Relaxed structures: AgInTe2

In AgInTe2, one In atom in 8 was replaced by Cu, Mo or W. All runs used one cell of 32 atoms, in which the atoms and the lattice relaxed.

Cu substituting for In in AgInTe2 (I-42d), 1 in 8, relaxed in r2SCAN:
{"group": "I-4", "cell": {"a": 9.095, "c": 25.669}, "sites": [["Ag", "4e", 0, 0, 0.2548], ["Ag", "4f", 0, 0.5, 0.0012], ["Ag", "8g", 0.2424, 0.2493, 0.6273], ["Cu", "2d", 0, 0.5, 0.75], ["In", "2a", 0, 0, 0], ["In", "2b", 0, 0, 0.5], ["In", "2c", 0, 0.5, 0.25], ["In", "8g", 0.2404, 0.7481, 0.6281], ["Te", "8g", 0.0013, 0.7489, 0.4358], ["Te", "8g", 0.0019, 0.2449, 0.188], ["Te", "8g", 0.0031, 0.7464, 0.937], ["Te", "8g", 0.0045, 0.2664, 0.6933]]}

Cu substituting for In in AgInTe2 (I-42d), 1 in 8, relaxed in PBEsol:
{"group": "I-4", "cell": {"a": 8.977, "c": 25.482}, "sites": [["Ag", "4e", 0, 0, 0.2543], ["Ag", "4f", 0, 0.5, 0.0013], ["Ag", "8g", 0.2428, 0.2498, 0.6274], ["Cu", "2d", 0, 0.5, 0.75], ["In", "2a", 0, 0, 0], ["In", "2b", 0, 0, 0.5], ["In", "2c", 0, 0.5, 0.25], ["In", "8g", 0.2392, 0.7485, 0.6283], ["Te", "8g", 0.0042, 0.7464, 0.4356], ["Te", "8g", 0.0042, 0.2422, 0.1879], ["Te", "8g", 0.0054, 0.7436, 0.9369], ["Te", "8g", 0.0077, 0.2653, 0.694]]}

Mo substituting for In in AgInTe2 (I-42d), 1 in 8, spin-polarized, relaxed in r2SCAN:
{"group": "I-4", "cell": {"a": 9.191, "c": 25.542}, "sites": [["Ag", "4e", 0, 0, 0.2503], ["Ag", "4f", 0, 0.5, 0.0019], ["Ag", "8g", 0.2442, 0.2543, 0.626], ["In", "2a", 0, 0, 0], ["In", "2b", 0, 0, 0.5], ["In", "2c", 0, 0.5, 0.25], ["In", "8g", 0.247, 0.7507, 0.6262], ["Mo", "2d", 0, 0.5, 0.75], ["Te", "8g", 0, 0.2533, 0.938], ["Te", "8g", 0.0013, 0.2623, 0.6924], ["Te", "8g", 0.0032, 0.2482, 0.1875], ["Te", "8g", 0.0049, 0.7505, 0.436]]}

Mo substituting for In in AgInTe2 (I-42d), 1 in 8, spin-polarized, relaxed in PBEsol:
{"group": "I-4", "cell": {"a": 9.07, "c": 25.381}, "sites": [["Ag", "4e", 0, 0, 0.2504], ["Ag", "4f", 0, 0.5, 0.0022], ["Ag", "8g", 0.245, 0.7452, 0.874], ["In", "2a", 0, 0, 0], ["In", "2b", 0, 0, 0.5], ["In", "2c", 0, 0.5, 0.25], ["In", "8g", 0.2455, 0.751, 0.6264], ["Mo", "2d", 0, 0.5, 0.75], ["Te", "8g", 0.0023, 0.7434, 0.9381], ["Te", "8g", 0.0053, 0.2453, 0.1876], ["Te", "8g", 0.0058, 0.2615, 0.6931], ["Te", "8g", 0.0083, 0.748, 0.4358]]}

W substituting for In in AgInTe2 (I-42d), 1 in 8, spin-polarized, relaxed in r2SCAN:
{"group": "I-4", "cell": {"a": 9.195, "c": 25.556}, "sites": [["Ag", "4e", 0, 0, 0.2493], ["Ag", "4f", 0, 0.5, 0.0023], ["Ag", "8g", 0.2446, 0.7447, 0.8741], ["In", "2a", 0, 0, 0], ["In", "2b", 0, 0, 0.5], ["In", "2c", 0, 0.5, 0.25], ["In", "8g", 0.2462, 0.7508, 0.6261], ["Te", "8g", 0.0003, 0.2537, 0.9382], ["Te", "8g", 0.0022, 0.2629, 0.6931], ["Te", "8g", 0.0029, 0.2487, 0.1873], ["Te", "8g", 0.0057, 0.751, 0.4358], ["W", "2d", 0, 0.5, 0.75]]}

W substituting for In in AgInTe2 (I-42d), 1 in 8, spin-polarized, relaxed in PBEsol:
{"group": "I-4", "cell": {"a": 9.072, "c": 25.408}, "sites": [["Ag", "4e", 0, 0, 0.2499], ["Ag", "4f", 0, 0.5, 0.0024], ["Ag", "8g", 0.244, 0.746, 0.874], ["In", "2a", 0, 0, 0], ["In", "2b", 0, 0, 0.5], ["In", "2c", 0, 0.5, 0.25], ["In", "8g", 0.2451, 0.7514, 0.6261], ["Te", "8g", 0.0022, 0.7432, 0.9382], ["Te", "8g", 0.0048, 0.2457, 0.1875], ["Te", "8g", 0.0065, 0.2618, 0.6935], ["Te", "8g", 0.0093, 0.7482, 0.4358], ["W", "2d", 0, 0.5, 0.75]]}
